Relaxed structures: GeHf5N8

One point defect at a time was put into GeHf5N8: N vacancy (site 4 of 8); Hf vacancy (site 3 of 5). The perfect cell has 28 atoms. Its lattice was held, and the atoms relaxed.

A neutral N vacancy (site 4 of 8) in GeHf5N8 (Pm), 28-atom cell, spin-polarized, relaxed in PBEsol (VASP):
27
Lattice="0 -6.9396 0 8.4703 0 0.4035 -3.8848 3.4698 6.9655" pbc="T T T"
N 2.128 -5.205 0.109
Hf 6.185 -1.735 1.113
Hf 6.156 -5.205 1.173
N 4.468 -1.735 2.098
Hf 2.429 -5.205 2.186
N 4.462 -5.205 2.211
Hf 2.477 -1.735 2.335
N -1.334 -1.735 2.526
N -1.309 -5.205 2.554
N 1.466 -3.465 2.78
N 1.466 -0.005 2.78
Hf -0.549 -3.47 3.335
Hf -0.549 0 3.335
Hf 5.15 -1.735 4.085
Hf 5.096 1.735 4.165
N 3.048 -1.735 4.396
N 3.037 1.735 4.534
N 5.887 -3.453 4.951
N 5.887 -0.016 4.951
Hf 2.112 -3.468 5.104
Hf 2.112 -0.001 5.104
N 0.086 -3.457 5.26
N 0.086 -0.013 5.26
Ge -1.499 -3.42 6.257
Ge -1.499 -0.05 6.257
N 2.546 -3.446 7.099
N 2.546 -0.023 7.099

A neutral Hf vacancy (site 3 of 5) in GeHf5N8 (Pm), 28-atom cell, relaxed in PBEsol (VASP):
27
Lattice="0 -6.9396 0 8.4703 0 0.4035 -3.8848 3.4698 6.9655" pbc="T T T"
Hf 6.064 -5.187 1.104
Hf 6.064 -1.752 1.104
N 4.46 -5.37 2.207
Hf 2.458 -5.224 2.168
Hf 2.458 -1.716 2.168
N 4.46 -1.57 2.207
N 7.063 -5.041 2.79
N 1.588 -3.47 2.839
N 7.063 -1.898 2.79
N 1.633 0 2.822
Hf -0.505 -3.47 3.237
Hf 5.297 -1.7 4.103
Hf 5.297 1.7 4.103
N -2.469 -3.47 4.545
N 3.195 -1.713 4.653
N -2.533 0 4.674
N 3.195 1.713 4.653
Hf 2.161 0 4.768
Hf 2.207 -3.47 5.094
N 0.163 -3.47 5.255
N 0.395 0 5.995
Ge -1.45 -3.47 6.128
Ge -1.605 0 6.224
N 1.297 0 6.912
N -1.732 -1.748 7.052
N -1.732 1.748 7.052
N 2.451 -3.47 7.153
